Relaxed structures: MgTe

One point defect at a time was put into MgTe: Te vacancy; Cu interstitial. The perfect cell has 32 atoms. Its lattice was held, and the atoms relaxed.

MgTe (P42/mnm), relaxed in SG4 (VASP):
{"group": "P4_2/mnm", "cell": {"a": 7.748, "c": 4.63}, "sites": [["Mg", "4g", 0.1694, 0.8306, 0], ["Te", "4f", 0.1916, 0.1916, 0]]}

MgTe (P42/mnm), relaxed in LDA (CP2K):
{"group": "P4_2/mnm", "cell": {"a": 7.735, "c": 4.63}, "sites": [["Mg", "4g", 0.1733, 0.8267, 0], ["Te", "4f", 0.1889, 0.1889, 0]]}

A neutral Te vacancy in MgTe (P42/mnm), 32-atom cell, relaxed in r2SCAN (our DFT code):
{"group": "Imm2", "cell": {"a": 11.022, "b": 18.561, "c": 11.022}, "sites": [["Mg", "4c", 0.1545, 0.5, 0.9772], ["Mg", "4c", 0.1685, 0, 0.9967], ["Mg", "4d", 0, 0.1256, 0.6622], ["Mg", "4d", 0, 0.1258, 0.3258], ["Mg", "4d", 0, 0.3774, 0.3362], ["Mg", "4d", 0, 0.391, 0.6963], ["Mg", "8e", 0.1709, 0.2483, 0.0009], ["Te", "2a", 0, 0, 0.1885], ["Te", "2a", 0, 0, 0.8036], ["Te", "2b", 0, 0.5, 0.1837], ["Te", "4d", 0, 0.2515, 0.8079], ["Te", "4d", 0, 0.253, 0.1923], ["Te", "8e", 0.1867, 0.3776, 0.5136], ["Te", "8e", 0.1953, 0.1233, 0.4921]]}

A neutral Te vacancy in MgTe (P42/mnm), 32-atom cell, relaxed in PBEsol (our DFT code):
{"group": "Imm2", "cell": {"a": 10.975, "b": 18.514, "c": 10.975}, "sites": [["Mg", "4c", 0.1545, 0, 0.976], ["Mg", "4c", 0.169, 0.5, 0.9957], ["Mg", "4d", 0, 0.107, 0.7009], ["Mg", "4d", 0, 0.1222, 0.3372], ["Mg", "4d", 0, 0.3739, 0.3239], ["Mg", "4d", 0, 0.3742, 0.6611], ["Mg", "8e", 0.1714, 0.2521, 0.0006], ["Te", "2a", 0, 0, 0.1831], ["Te", "2b", 0, 0.5, 0.1875], ["Te", "2b", 0, 0.5, 0.8026], ["Te", "4d", 0, 0.2462, 0.1918], ["Te", "4d", 0, 0.2483, 0.8076], ["Te", "8e", 0.1855, 0.1221, 0.5162], ["Te", "8e", 0.1954, 0.3767, 0.4905]]}

A neutral Te vacancy in MgTe (P42/mnm), 32-atom cell, relaxed in SG4 (VASP):
{"group": "Imm2", "cell": {"a": 10.957, "b": 18.518, "c": 10.957}, "sites": [["Mg", "4c", 0.1534, 0, 0.9741], ["Mg", "4c", 0.1686, 0.5, 0.9957], ["Mg", "4d", 0, 0.1065, 0.7025], ["Mg", "4d", 0, 0.1216, 0.3386], ["Mg", "4d", 0, 0.3736, 0.3235], ["Mg", "4d", 0, 0.3744, 0.6596], ["Mg", "8e", 0.1709, 0.2523, 0.0005], ["Te", "2a", 0, 0, 0.183], ["Te", "2b", 0, 0.5, 0.1879], ["Te", "2b", 0, 0.5, 0.8018], ["Te", "4d", 0, 0.2455, 0.1924], ["Te", "4d", 0, 0.2486, 0.8069], ["Te", "8e", 0.1857, 0.122, 0.5179], ["Te", "8e", 0.1962, 0.3767, 0.4895]]}

A neutral Cu interstitial in MgTe (P42/mnm), 32-atom cell, relaxed in r2SCAN (our DFT code):
33
Lattice="-7.794 7.794 0 -7.794 -7.794 0 7.794 0 9.2806" pbc="T T T"
Te -13.968 -1.346 0.012
Te -6.046 -1.25 0.021
Te -1.703 1.234 0.009
Mg -9.003 6.245 0.042
Mg -6.527 1.542 0.074
Te -2.253 -2.778 2.33
Te -9.775 -2.623 2.321
Mg -5.018 -2.387 2.348
Mg -10.667 2.149 2.333
Mg -2.66 2.449 2.321
Mg -4.783 5.548 2.287
Te -5.83 -5.144 2.365
Te -5.462 2.738 2.357
Cu -12.594 0.359 3.083
Mg -1.252 -1.52 4.611
Te 1.63 -1.294 4.645
Mg -8.88 -1.4 4.656
Te -6.054 -1.253 4.663
Te -1.763 1.25 4.673
Te -9.342 1.359 4.677
Mg -6.512 1.538 4.651
Mg 1.003 1.514 4.776
Te -2.208 5.216 6.925
Mg -2.686 -5.363 6.974
Te -2.211 -2.584 7.005
Mg -5.039 -2.413 6.984
Mg 2.782 -2.388 6.982
Mg -2.723 2.448 7.003
Te -5.539 2.632 7.034
Te 2.28 2.601 6.976
Mg 1.105 -6.384 9.265
Mg -1.074 -1.41 9.267
Te -1.559 1.354 9.279

A neutral Cu interstitial in MgTe (P42/mnm), 32-atom cell, relaxed in PBEsol (our DFT code):
33
Lattice="-7.7606 7.7606 0 -7.7606 -7.7606 0 7.7606 0 9.2572" pbc="T T T"
Te -13.908 -1.319 0.003
Mg -8.956 6.213 0.023
Te -5.99 -1.21 0.058
Mg -6.51 1.577 0.093
Mg -10.522 2.277 2.202
Te -9.735 -2.688 2.264
Te -2.225 -2.704 2.343
Mg -2.782 2.39 2.294
Mg -4.727 5.686 2.29
Te -5.636 -5.233 2.354
Mg -5.031 -2.435 2.365
Te -5.555 2.837 2.386
Cu -12.075 0.431 3.45
Mg -8.876 -1.537 4.628
Mg -1.148 -1.492 4.615
Te -6.083 -1.229 4.639
Te -9.577 1.182 4.605
Te -1.731 1.252 4.612
Mg -6.654 1.535 4.606
Te 1.731 -1.221 4.685
Mg 1.035 1.538 4.748
Mg -2.732 -5.357 6.948
Mg -2.78 2.377 6.935
Te -2.208 5.123 6.928
Te -2.183 -2.597 6.951
Mg 2.762 -2.392 7.01
Mg -5.007 -2.348 6.954
Te -5.596 2.615 6.975
Te 2.228 2.652 6.973
Mg 1.077 -6.342 9.245
Mg -1.03 -1.458 9.221
Te -1.561 1.295 9.185
Te 6.031 1.219 9.255
